Relaxed structures: SiO2

Biaxial strain was applied to SiO2 in the (0001) plane. Positive strain is tensile. The atoms and the rest of the lattice relaxed, so that the only stress is the imposed one.

SiO2 (P3121), relaxed in PBE (CP2K):
{"group": "P3_121", "cell": {"a": 4.968, "c": 5.473}, "sites": [["O", "6c", 0.145, 0.7332, 0.452], ["Si", "3a", 0, 0.4704, "2/3"]]}

SiO2 (P3121), -2.4% biaxial strain in the (0001) plane, relaxed in PBEsol (VASP):
{"group": "P3_121", "cell": {"a": 4.84, "c": 5.478}, "sites": [["O", "6c", 0.1302, 0.7213, 0.4448], ["Si", "3a", 0, 0.4639, "2/3"]]}

SiO2 (P3121), -2.4% biaxial strain in the (0001) plane, relaxed in PBE (CP2K):
{"group": "P3_121", "cell": {"a": 4.849, "c": 5.509}, "sites": [["O", "6c", 0.1293, 0.7215, 0.4447], ["Si", "3a", 0, 0.4643, "2/3"]]}

SiO2 (P3121), -1.2% biaxial strain in the (0001) plane, relaxed in PBEsol (VASP):
{"group": "P3_121", "cell": {"a": 4.899, "c": 5.465}, "sites": [["O", "6c", 0.1384, 0.7273, 0.4486], ["Si", "3a", 0, 0.4672, "2/3"]]}

SiO2 (P3121), -1.2% biaxial strain in the (0001) plane, relaxed in PBE (CP2K):
{"group": "P3_121", "cell": {"a": 4.908, "c": 5.49}, "sites": [["O", "6c", 0.1369, 0.727, 0.448], ["Si", "3a", 0, 0.4672, "2/3"]]}

SiO2 (P3121), +1.2% biaxial strain in the (0001) plane, relaxed in PBEsol (VASP):
{"group": "P3_121", "cell": {"a": 5.018, "c": 5.445}, "sites": [["O", "6c", 0.1567, 0.7418, 0.4589], ["Si", "3a", 0, 0.475, "2/3"]]}

SiO2 (P3121), +1.2% biaxial strain in the (0001) plane, relaxed in PBE (CP2K):
{"group": "P3_121", "cell": {"a": 5.027, "c": 5.459}, "sites": [["O", "6c", 0.1538, 0.7401, 0.457], ["Si", "3a", 0, 0.4741, "2/3"]]}

SiO2 (P3121), +2.4% biaxial strain in the (0001) plane, relaxed in PBEsol (VASP):
{"group": "P3_121", "cell": {"a": 5.078, "c": 5.435}, "sites": [["O", "6c", 0.1673, 0.7508, 0.466], ["Si", "3a", 0, 0.4798, "2/3"]]}

SiO2 (P3121), +2.4% biaxial strain in the (0001) plane, relaxed in PBE (CP2K):
{"group": "P3_121", "cell": {"a": 5.087, "c": 5.448}, "sites": [["O", "6c", 0.1638, 0.7485, 0.4635], ["Si", "3a", 0, 0.4785, "2/3"]]}

SiO2 (P3121), +2.4% biaxial strain in the (0001) plane, other dimensions held, relaxed in PBEsol (VASP):
{"group": "P3_121", "cell": {"a": 5.078, "c": 5.453}, "sites": [["O", "6c", 0.1689, 0.7522, 0.4673], ["Si", "3a", 0, 0.4805, "2/3"]]}

SiO2 (P3121), +2.4% biaxial strain in the (0001) plane, other dimensions held, relaxed in PBE (CP2K):
{"group": "P3_121", "cell": {"a": 5.087, "c": 5.473}, "sites": [["O", "6c", 0.1658, 0.7503, 0.4653], ["Si", "3a", 0, 0.4795, "2/3"]]}
